Relaxed structures: PbMgS2

Hydrostatic pressure was applied to PbMgS2. The atoms and the lattice relaxed at each pressure.

PbMgS2 (R3m), at 2 GPa, relaxed in LDA (VASP):
{"group": "R3m", "cell": {"a": 3.959, "c": 22.806}, "sites": [["Mg", "3a", 0, 0, 0.0006], ["Pb", "3a", 0, 0, 0.5044], ["S", "3a", 0, 0, 0.1082], ["S", "3a", 0, 0, 0.6368]]}

PbMgS2 (R3m), at 4 GPa, relaxed in LDA (VASP):
{"group": "R3m", "cell": {"a": 3.895, "c": 22.701}, "sites": [["Mg", "3a", 0, 0, 0.001], ["Pb", "3a", 0, 0, 0.5053], ["S", "3a", 0, 0, 0.1077], ["S", "3a", 0, 0, 0.636]]}

PbMgS2 (R3m), at 6 GPa, relaxed in LDA (VASP):
{"group": "R3m", "cell": {"a": 3.835, "c": 22.646}, "sites": [["Mg", "3a", 0, 0, 0.0015], ["Pb", "3a", 0, 0, 0.5061], ["S", "3a", 0, 0, 0.1073], ["S", "3a", 0, 0, 0.6352]]}

PbMgS2 (R3m), at 8 GPa, relaxed in LDA (VASP):
{"group": "R3m", "cell": {"a": 3.777, "c": 22.626}, "sites": [["Mg", "3a", 0, 0, 0.998], ["Pb", "3a", 0, 0, 0.4932], ["S", "3a", 0, 0, 0.3657], ["S", "3a", 0, 0, 0.8931]]}
